Relaxed structures: Al4Se3S

One point defect at a time was put into Al4Se3S: Al vacancy (site 3 of 4); Se vacancy (site 3 of 3). The perfect cell has 32 atoms. Its lattice was held, and the atoms relaxed.

A neutral Al vacancy (site 3 of 4) in Al4Se3S (P3m1), 32-atom cell, spin-polarized, relaxed in PBE+D3(BJ) (GPAW):
{"group": "P3m1", "cell": {"a": 7.373, "c": 16.113}, "sites": [["Al", "1a", 0, 0, 0.5011], ["Al", "1c", "2/3", "1/3", 0.0869], ["Al", "1c", "2/3", "1/3", 0.9276], ["Al", "3d", 0.0158, 0.5079, 0.5806], ["Al", "3d", 0.016, 0.508, 0.4216], ["Al", "3d", 0.166, 0.332, 0.9267], ["Al", "3d", 0.1661, 0.3323, 0.087], ["S", "1a", 0, 0, 0.1505], ["S", "3d", 0.5003, 0.0005, 0.1495], ["Se", "1a", 0, 0, 0.8512], ["Se", "1b", "1/3", "2/3", 0.3372], ["Se", "1b", "1/3", "2/3", 0.665], ["Se", "3d", 0.2969, 0.1484, 0.3794], ["Se", "3d", 0.297, 0.1485, 0.6231], ["Se", "3d", 0.5005, 0.0011, 0.8528]]}

A neutral Se vacancy (site 3 of 3) in Al4Se3S (P3m1), 32-atom cell, relaxed in PBE+D3(BJ) (GPAW):
{"group": "P3m1", "cell": {"a": 7.373, "c": 16.113}, "sites": [["Al", "1b", "1/3", "2/3", 0.0885], ["Al", "1b", "1/3", "2/3", 0.9287], ["Al", "1c", "2/3", "1/3", 0.4147], ["Al", "1c", "2/3", "1/3", 0.5726], ["Al", "3d", 0.1466, 0.2931, 0.4146], ["Al", "3d", 0.1608, 0.3215, 0.5749], ["Al", "3d", 0.3335, 0.1668, 0.0865], ["Al", "3d", 0.3335, 0.1668, 0.9271], ["S", "1c", "2/3", "1/3", 0.1488], ["S", "3d", 0.1657, 0.3314, 0.1499], ["Se", "1a", 0, 0, 0.6572], ["Se", "1c", "2/3", "1/3", 0.8526], ["Se", "3d", 0.0015, 0.5008, 0.6458], ["Se", "3d", 0.0044, 0.5022, 0.3456], ["Se", "3d", 0.1673, 0.3346, 0.8534]]}
